Relaxed structures: Fe5Si3

In Fe5Si3, one Fe atom in 20 (8-fold site) was replaced by Ni, Cu or Ru. All runs used one cell of 32 atoms, in which the atoms and the lattice relaxed.

Fe5Si3 (P63/mcm), spin-polarized, relaxed in r2SCAN (VASP):
{"group": "P6_3/mcm", "cell": {"a": 6.713, "c": 4.661}, "sites": [["Fe", "4d", "1/3", "2/3", 0], ["Fe", "6g", 0, 0.2373, 0.25], ["Si", "6g", 0, 0.3965, 0.75]]}

Ni substituting for Fe (8-fold site) in Fe5Si3 (P63/mcm), 1 in 20, spin-polarized, relaxed in r2SCAN (VASP):
{"group": "P312", "cell": {"a": 6.7, "c": 9.343}, "sites": [["Fe", "1d", "1/3", "2/3", 0.5], ["Fe", "1e", "2/3", "1/3", 0], ["Fe", "1f", "2/3", "1/3", 0.5], ["Fe", "2h", "1/3", "2/3", 0.2529], ["Fe", "2i", "2/3", "1/3", 0.2503], ["Fe", "6l", 0.0016, 0.2391, 0.1248], ["Fe", "6l", 0.2371, 0.0001, 0.6245], ["Ni", "1c", "1/3", "2/3", 0], ["Si", "6l", 0.0007, 0.3975, 0.8727], ["Si", "6l", 0.3966, 0.0002, 0.374]]}

Ni substituting for Fe (8-fold site) in Fe5Si3 (P63/mcm), 1 in 20, spin-polarized, relaxed in PBEsol (VASP):
{"group": "P312", "cell": {"a": 6.611, "c": 9.268}, "sites": [["Fe", "1d", "1/3", "2/3", 0.5], ["Fe", "1e", "2/3", "1/3", 0], ["Fe", "1f", "2/3", "1/3", 0.5], ["Fe", "2h", "1/3", "2/3", 0.2517], ["Fe", "2i", "2/3", "1/3", 0.2502], ["Fe", "6l", 0.001, 0.2398, 0.1241], ["Fe", "6l", 0.2382, 0.0003, 0.6239], ["Ni", "1c", "1/3", "2/3", 0], ["Si", "6l", 0.0003, 0.3959, 0.8726], ["Si", "6l", 0.3954, 0, 0.3748]]}

Cu substituting for Fe (8-fold site) in Fe5Si3 (P63/mcm), 1 in 20, spin-polarized, relaxed in r2SCAN (VASP):
{"group": "P312", "cell": {"a": 6.709, "c": 9.35}, "sites": [["Cu", "1c", "1/3", "2/3", 0], ["Fe", "1d", "1/3", "2/3", 0.5], ["Fe", "1e", "2/3", "1/3", 0], ["Fe", "1f", "2/3", "1/3", 0.5], ["Fe", "2h", "1/3", "2/3", 0.2515], ["Fe", "2i", "2/3", "1/3", 0.2516], ["Fe", "6l", 0.0044, 0.2414, 0.1242], ["Fe", "6l", 0.2381, 0.0004, 0.6231], ["Si", "6l", 0.0004, 0.3964, 0.3741], ["Si", "6l", 0.3973, 0.004, 0.8688]]}

Cu substituting for Fe (8-fold site) in Fe5Si3 (P63/mcm), 1 in 20, spin-polarized, relaxed in PBEsol (VASP):
{"group": "P312", "cell": {"a": 6.615, "c": 9.279}, "sites": [["Cu", "1c", "1/3", "2/3", 0], ["Fe", "1d", "1/3", "2/3", 0.5], ["Fe", "1e", "2/3", "1/3", 0], ["Fe", "1f", "2/3", "1/3", 0.5], ["Fe", "2h", "1/3", "2/3", 0.2494], ["Fe", "2i", "2/3", "1/3", 0.2511], ["Fe", "6l", 0.0021, 0.2418, 0.1225], ["Fe", "6l", 0.2387, 0.0005, 0.6235], ["Si", "6l", 0.0014, 0.3963, 0.3751], ["Si", "6l", 0.3957, 0.003, 0.8695]]}

Ru substituting for Fe (8-fold site) in Fe5Si3 (P63/mcm), 1 in 20, spin-polarized, relaxed in r2SCAN (VASP):
{"group": "P312", "cell": {"a": 6.737, "c": 9.426}, "sites": [["Fe", "1d", "1/3", "2/3", 0.5], ["Fe", "1e", "2/3", "1/3", 0], ["Fe", "1f", "2/3", "1/3", 0.5], ["Fe", "2h", "1/3", "2/3", 0.2588], ["Fe", "2i", "2/3", "1/3", 0.2503], ["Fe", "6l", 0.0005, 0.2376, 0.6247], ["Fe", "6l", 0.2362, 0.0002, 0.1262], ["Ru", "1c", "1/3", "2/3", 0], ["Si", "6l", 0.3968, 0.002, 0.3765], ["Si", "6l", 0.3974, 0.0037, 0.8704]]}

Ru substituting for Fe (8-fold site) in Fe5Si3 (P63/mcm), 1 in 20, spin-polarized, relaxed in PBEsol (VASP):
{"group": "P312", "cell": {"a": 6.639, "c": 9.352}, "sites": [["Fe", "1d", "1/3", "2/3", 0.5], ["Fe", "1e", "2/3", "1/3", 0], ["Fe", "1f", "2/3", "1/3", 0.5], ["Fe", "2h", "1/3", "2/3", 0.2578], ["Fe", "2i", "2/3", "1/3", 0.2517], ["Fe", "6l", 0.0012, 0.2392, 0.1279], ["Fe", "6l", 0.2382, 0, 0.6234], ["Ru", "1c", "1/3", "2/3", 0], ["Si", "6l", 0.3953, 0.0012, 0.3762], ["Si", "6l", 0.3963, 0.0053, 0.8705]]}
